Relaxed structures: BaSrTi2O6

Biaxial strain was applied to BaSrTi2O6 in the (0001) plane. Positive strain is tensile. Indices refer to the conventional cell of the ordered crystal (R3m). On the cubic axes of the simpler crystal in which Sr and Ba aren't told apart, (0001) is of the type {111}. The atoms and the rest of the lattice relaxed, so that the only stress is the imposed one.

BaSrTi2O6 (R3m), -0.8% biaxial strain in the (0001) plane, relaxed in PBE (VASP):
{"group": "R3m", "cell": {"a": 5.619, "c": 14.006}, "sites": [["Ba", "3a", 0, 0, 0.5002], ["O", "9b", 0.0012, 0.5006, 0.4918], ["O", "9b", 0.0034, 0.5017, 0.9931], ["Sr", "3a", 0, 0, 0.0046], ["Ti", "3a", 0, 0, 0.256], ["Ti", "3a", 0, 0, 0.7557]]}

BaSrTi2O6 (R3m), -1.6% biaxial strain in the (0001) plane, relaxed in PBE (VASP):
{"group": "R3m", "cell": {"a": 5.574, "c": 14.05}, "sites": [["Ba", "3a", 0, 0, 0.5], ["O", "9b", 0.0003, 0.5001, 0.4921], ["O", "9b", 0.0024, 0.5012, 0.9934], ["Sr", "3a", 0, 0, 0.0042], ["Ti", "3a", 0, 0, 0.2553], ["Ti", "3a", 0, 0, 0.7551]]}

BaSrTi2O6 (R3m), -2.4% biaxial strain in the (0001) plane, relaxed in PBE (VASP):
{"group": "R3m", "cell": {"a": 5.528, "c": 14.102}, "sites": [["Ba", "3a", 0, 0, 0.4998], ["O", "9b", 0.0016, 0.5008, 0.9936], ["O", "9b", 0.1669, 0.3338, 0.8257], ["Sr", "3a", 0, 0, 0.004], ["Ti", "3a", 0, 0, 0.2548], ["Ti", "3a", 0, 0, 0.7545]]}

BaSrTi2O6 (R3m), -2.4% biaxial strain in the (0001) plane, other dimensions held, relaxed in PBE (VASP):
{"group": "R3m", "cell": {"a": 5.528, "c": 13.965}, "sites": [["Ba", "3a", 0, 0, 0.4992], ["O", "9b", 0.0013, 0.5007, 0.9942], ["O", "9b", 0.1669, 0.3338, 0.8266], ["Sr", "3a", 0, 0, 0.0025], ["Ti", "3a", 0, 0, 0.2536], ["Ti", "3a", 0, 0, 0.7534]]}
